Relaxed structures: Pt6Cu5As

One point defect at a time was put into Pt6Cu5As: Pt-on-Cu antisite (site 1 of 3); Pt vacancy (next to 1 As, 7 Cu and 4 Pt). The perfect cell has 36 atoms. Its lattice was held, and the atoms relaxed.

A neutral Pt-on-Cu antisite (site 1 of 3) in Pt6Cu5As (Immm), 36-atom cell, relaxed in r2SCAN:
{"group": "Immm", "cell": {"a": 7.005, "b": 11.825, "c": 11.957}, "sites": [["As", "2b", 0, 0.5, 0.5], ["As", "4j", 0, 0.5, 0.1661], ["Cu", "4g", 0, 0.3122, 0], ["Cu", "4h", 0, 0.1576, 0.5], ["Cu", "4i", 0, 0, 0.3335], ["Cu", "8l", 0, 0.1598, 0.1668], ["Cu", "8l", 0, 0.3129, 0.3316], ["Pt", "2a", 0, 0, 0], ["Pt", "4f", 0.2339, 0.5, 0], ["Pt", "8m", 0.2304, 0.5, 0.3318], ["Pt", "8n", 0.2316, 0.3329, 0.5], ["Pt", "16o", 0.2392, 0.3352, 0.1662]]}

A neutral Pt-on-Cu antisite (site 1 of 3) in Pt6Cu5As (Immm), 36-atom cell, relaxed in PBEsol:
{"group": "Immm", "cell": {"a": 6.979, "b": 11.758, "c": 11.876}, "sites": [["As", "2b", 0, 0.5, 0.5], ["As", "4j", 0, 0.5, 0.1658], ["Cu", "4g", 0, 0.3143, 0], ["Cu", "4h", 0, 0.158, 0.5], ["Cu", "4i", 0, 0, 0.3333], ["Cu", "8l", 0, 0.1604, 0.1667], ["Cu", "8l", 0, 0.315, 0.3316], ["Pt", "2a", 0, 0, 0], ["Pt", "4f", 0.2347, 0.5, 0], ["Pt", "8m", 0.2313, 0.5, 0.3318], ["Pt", "8n", 0.233, 0.3326, 0.5], ["Pt", "16o", 0.2406, 0.3348, 0.1662]]}

A neutral Pt vacancy (next to 1 As, 7 Cu and 4 Pt) in Pt6Cu5As (Immm), 36-atom cell, relaxed in r2SCAN:
35
Lattice="0 7.0049 0 5.9787 -3.5025 5.9125 5.9787 3.5025 -5.9125" pbc="T T T"
Cu 5.981 3.496 -4.039
Cu 5.982 7.031 -3.703
Cu 3.986 3.536 -2.209
Cu 8.068 3.579 -2.194
Pt 6.004 5.172 -1.961
Pt 1.98 1.868 -1.942
Pt 5.991 1.868 -1.942
Cu 3.986 7.014 -1.891
Cu 7.99 6.95 -1.891
Pt 3.986 1.838 0.018
Pt 8.001 1.821 -0.041
As 2.01 3.519 0.008
As 5.962 3.519 0.008
As 9.964 3.526 -0.029
Pt 8.019 5.116 -0.013
Pt 11.91 5.116 -0.013
Pt 3.986 5.161 0.001
Cu 1.972 6.991 -0.008
Cu 6 6.991 -0.008
Cu 9.964 6.966 -0.036
Cu 7.969 -0.006 1.874
Cu 3.986 0.058 1.924
Pt 1.956 1.829 1.92
Pt 6.015 1.829 1.92
Pt 9.964 1.869 1.926
Pt 2.028 5.178 1.985
Pt 5.943 5.178 1.985
Pt 9.964 5.206 1.96
Cu 7.969 3.529 2.209
Cu 3.986 3.323 2.373
Cu 5.882 0.076 3.719
Pt 3.986 -1.683 3.94
Pt 7.946 1.67 3.952
Cu 5.96 3.448 4.022
Pt 5.949 -1.681 5.871

A neutral Pt vacancy (next to 1 As, 7 Cu and 4 Pt) in Pt6Cu5As (Immm), 36-atom cell, relaxed in PBEsol:
35
Lattice="0 6.9793 0 5.9381 -3.4897 5.8791 5.9381 3.4897 -5.8791" pbc="T T T"
Cu 5.937 3.486 -4.007
Cu 5.942 7.001 -3.709
Cu 3.959 3.518 -2.171
Cu 8.015 3.563 -2.155
Pt 5.961 5.16 -1.953
Pt 1.966 1.849 -1.937
Pt 5.951 1.849 -1.937
Cu 7.94 6.926 -1.888
Cu 3.959 6.985 -1.886
Pt 3.959 1.824 0.016
Pt 7.947 1.818 -0.038
As 1.993 3.502 0.01
As 5.925 3.502 0.01
As 9.897 3.525 -0.044
Pt 3.959 5.143 0.006
Pt 7.955 5.115 -0.008
Pt 11.839 5.115 -0.008
Cu 9.897 6.943 -0.035
Cu 1.961 6.966 -0.01
Cu 5.957 6.966 -0.01
Cu 7.919 -0.003 1.872
Cu 3.959 0.056 1.923
Pt 1.945 1.809 1.915
Pt 5.973 1.809 1.915
Pt 9.897 1.851 1.92
Pt 2.011 5.17 1.978
Pt 5.907 5.17 1.978
Pt 9.897 5.188 1.952
Cu 7.914 3.511 2.171
Cu 3.959 3.326 2.315
Cu 5.841 0.074 3.725
Pt 3.959 -1.692 3.915
Pt 7.895 1.67 3.926
Cu 5.916 3.436 3.991
Pt 5.908 -1.672 5.841
